Magnetic moments of Cs2FeCoF6 (P-3m1)

The starting structure is that of Cs2LiGaF6 (P-3m1), with Li replaced by Co, and Ga replaced by Fe.

Method
VASP relaxed the atoms and the lattice in PBE+U, with PBE PAW potentials (F, Fe_pv, Co, Cs_sv), a 520 eV cutoff, Gaussian smearing of 0.05 eV, U = 5.3 eV on Fe d, U = 3.32 eV on Co d and 4×4×4 k-points along the computed cell's own vectors. r2SCAN was run once at that geometry, with no U, from the same starting spins. The spins are collinear and spin–orbit coupling is left out, so no moment has an orbital part. An atom's moment is the part within a sphere round it, so the atoms' moments needn't add up to the cell's. In a test, such moments on V to Ni lay typically 0.2 to 0.4 μB from measured ordered moments. In a test, a search of spin orders like the one below ended with antiparallel spins for three in four known antiferromagnets, and with parallel ones for seven in eight ferromagnets.

Computing times, on virtual CPUs of a shared Intel Xeon server
Method | k-points | Work | Runs | Total CPU time
PBE+U (VASP) | 4×4×4 | 1 cell of 10 atoms, relaxed | 9 | 33 h
r2SCAN (VASP) | 4×4×4 | 1 cell of 10 atoms, fixed geometry | 1 | 3.8 h
A total includes any relaxation, mostly from another method's geometry, and further runs for band edges, spin states, other properties or references, whose cells and meshes can differ.

The PBE+U formation energy is against the pure elements, each relaxed by the same method but with no U on Fe or Co. It includes the fitted corrections of Wang et al. (2021) that the Materials Project uses: −0.462 eV for each F, −2.256 eV for each Fe and −1.638 eV for each Co. In a test on known compounds, such values lay typically 0.05 eV per atom from measured enthalpies, and over 0.18 in one case of ten. It doesn't show whether the crystal is stable against other compounds.

Structure
The crystal is trigonal (P-3m1). Its 10-atom cell in fractional coordinates:
a, b, c = 6.456, 6.456, 5.311 Å; α, β, γ = 90°, 90°, 120°
F 0.2881 0.1441 0.252
F 0.8559 0.1441 0.252
F 0.8559 0.7119 0.252
F 0.1441 0.8559 0.748
F 0.1441 0.2881 0.748
F 0.7119 0.8559 0.748
Fe 0 0 0
Co 0 0 0.5
Cs 0.6667 0.3333 0.7381
Cs 0.3333 0.6667 0.2619

Spin moments in μB, in the same order of atoms:
PBE+U: 0.05 0.05 0.05 0.05 0.05 0.05 3.80 2.75 0.00 0.00
r2SCAN: 0.08 0.08 0.08 0.08 0.08 0.08 3.80 2.62 0.00 0.00

Results
Net spin moment of the 10-atom cell: PBE+U gives 7.00 μB, r2SCAN gives 7.00 μB
Formation energy: PBE+U gives −2.691 eV/atom
Volume: PBE+U gives 19.17 Å³ per atom

In PBE+U the state given has parallel spins, and a gap at the computed k-points. Its spins started with sizes of 5 μB on Fe and 4 μB on Co. The crystal was first relaxed from a start with parallel spins, and two other patterns of signs were then tried at that geometry. The first state is the one given. The nearest other had antiparallel spins that cancel, and lay within 1 meV per atom of Co or Fe of it, above or below. So small a difference leaves the true order open. The relaxation kept the symmetry of the atoms and their starting spins. Any distortions of under 0.02 Å were then averaged out.